Crystal record: AuInF6 (R-3)

This crystal was built from CuAlF6 (R-3) by replacing Cu by Au, then replacing Al by In.

We optimised the atoms and lattice with plane-wave r2SCAN in our DFT code, keeping the symmetry. For comparison we relaxed it with PBEsol (our DFT code), the machine-learned potential PET-MAD-S 1.6 and rVV10 (VASP).

Computing times, on virtual CPUs of a shared AMD EPYC server
Method | k-points | One run
r2SCAN (our DFT code) | 9×9×9 | 65 s on 1 CPU
PBEsol (our DFT code) | 9×9×9 | 46 s on 1 CPU
rVV10 (VASP) | 9×9×9 | not given
MS0 (VASP) | 9×9×9 | not given
r2SCAN+SOC (our DFT code) | 9×9×9 | 79 s on 2 CPUs
PET-MAD-S 1.6 | n/a | under 1 s on 1 CPU
One run is the wall time to compute the 8-atom cell from scratch, at fixed geometry with those k-points, plus any analysis of its bands, orbitals and charges, which differs between methods.

The density of states is a broadened average over interpolated bands, and can be 20% or more from the value at the Fermi level itself. A review of the runs doubts the density of states from LDA (SIESTA) and rVV10 (VASP), as the average over energy may be far from the value at the Fermi level itself, and can even change the other way.

data_AuInF6
_symmetry_space_group_name_H-M 'R-3'
_symmetry_Int_Tables_number 148
_cell_length_a 5.265
_cell_length_b 5.265
_cell_length_c 14.825
_cell_angle_alpha 90
_cell_angle_beta 90
_cell_angle_gamma 120
loop_
_atom_site_label
_atom_site_fract_x
_atom_site_fract_y
_atom_site_fract_z
F1 0.3598 0 0.2484
In1 0 0 0.5
Au1 0 0 0

Formation energy (eV/atom): r2SCAN gives −1.790, PBEsol gives −1.588, PET-MAD-S 1.6 gives −1.813
Volume per atom (Å³): r2SCAN gives 14.83, PBEsol gives 15.76, PET-MAD-S 1.6 gives 14.29, rVV10 gives 14.54
Density of states at E_F (states/eV per atom): r2SCAN gives 0.85, PBEsol gives 0.71, rVV10 gives 1.04
Highest phonon at Γ (cm⁻¹): r2SCAN gives 544, PBEsol gives 529, PET-MAD-S 1.6 gives 492

It has no band gap in r2SCAN, and the states at the Fermi level are mainly Au d and F p. Local-orbital LDA in the program SIESTA disagrees on the volume per atom, giving 13.10 Å³. The hybrid HISS in our DFT code has no result, as its electronic state failed the program's own checks. The hybrid HSE06 in our DFT code has no result, as it relaxes the crystal to another structure.

At 0 K, r2SCAN finds it unstable, with imaginary vibration at the zone centre (down to 314i cm⁻¹).